Relaxed structures: NiWO4

A uniaxial stress strained NiWO4 along [001]. Positive strain is tensile. The atoms and the rest of the lattice relaxed, so that the only stress is the imposed one.

NiWO4 (P2/c), -1.2% uniaxial strain along [001], spin-polarized, relaxed in r2SCAN (VASP):
{"group": "P2/c", "cell": {"a": 4.605, "b": 5.683, "c": 4.86, "beta": 90.3}, "sites": [["Ni", "2f", 0.5, 0.3431, 0.75], ["O", "4g", 0.2217, 0.108, 0.5718], ["O", "4g", 0.2594, 0.3791, 0.0943], ["W", "2e", 0, 0.1808, 0.25]]}

NiWO4 (P2/c), -1.2% uniaxial strain along [001], spin-polarized, relaxed in PBEsol (VASP):
{"group": "P2/c", "cell": {"a": 4.552, "b": 5.645, "c": 4.848, "beta": 90.31}, "sites": [["Ni", "2f", 0.5, 0.3472, 0.75], ["O", "4g", 0.2247, 0.109, 0.5746], ["O", "4g", 0.2621, 0.3804, 0.092], ["W", "2e", 0, 0.1785, 0.25]]}

NiWO4 (P2/c), -2.4% uniaxial strain along [001], spin-polarized, relaxed in r2SCAN (VASP):
{"group": "P2/c", "cell": {"a": 4.624, "b": 5.704, "c": 4.801, "beta": 90.55}, "sites": [["Ni", "2f", 0.5, 0.3423, 0.75], ["O", "4g", 0.2219, 0.1068, 0.5734], ["O", "4g", 0.2589, 0.3796, 0.0938], ["W", "2e", 0, 0.1825, 0.25]]}

NiWO4 (P2/c), -2.4% uniaxial strain along [001], spin-polarized, relaxed in PBEsol (VASP):
{"group": "P2/c", "cell": {"a": 4.572, "b": 5.666, "c": 4.79, "beta": 90.58}, "sites": [["Ni", "2f", 0.5, 0.3462, 0.75], ["O", "4g", 0.2249, 0.1076, 0.5763], ["O", "4g", 0.2615, 0.381, 0.0917], ["W", "2e", 0, 0.1803, 0.25]]}

NiWO4 (P2/c), -3.6% uniaxial strain along [001], spin-polarized, relaxed in r2SCAN (VASP):
{"group": "P2/c", "cell": {"a": 4.643, "b": 5.726, "c": 4.742, "beta": 90.81}, "sites": [["Ni", "2f", 0.5, 0.3415, 0.75], ["O", "4g", 0.2221, 0.1057, 0.5752], ["O", "4g", 0.2583, 0.3801, 0.0935], ["W", "2e", 0, 0.184, 0.25]]}

NiWO4 (P2/c), -3.6% uniaxial strain along [001], spin-polarized, relaxed in PBEsol (VASP):
{"group": "P2/c", "cell": {"a": 4.592, "b": 5.687, "c": 4.731, "beta": 90.86}, "sites": [["Ni", "2f", 0.5, 0.3452, 0.75], ["O", "4g", 0.2251, 0.1063, 0.5781], ["O", "4g", 0.261, 0.3815, 0.0914], ["W", "2e", 0, 0.1821, 0.25]]}

NiWO4 (P2/c), -3.6% uniaxial strain along [001], other dimensions held, spin-polarized, relaxed in r2SCAN (VASP):
{"group": "P2/c", "cell": {"a": 4.586, "b": 5.663, "c": 4.742, "beta": 90.06}, "sites": [["Ni", "2f", 0.5, 0.3415, 0.75], ["O", "4g", 0.2246, 0.106, 0.5737], ["O", "4g", 0.2595, 0.3826, 0.0925], ["W", "2e", 0, 0.1829, 0.25]]}

NiWO4 (P2/c), -3.6% uniaxial strain along [001], other dimensions held, spin-polarized, relaxed in PBEsol (VASP):
{"group": "P2/c", "cell": {"a": 4.532, "b": 5.625, "c": 4.731, "beta": 90.04}, "sites": [["Ni", "2f", 0.5, 0.3451, 0.75], ["O", "4g", 0.2281, 0.107, 0.5765], ["O", "4g", 0.262, 0.384, 0.0906], ["W", "2e", 0, 0.1803, 0.25]]}
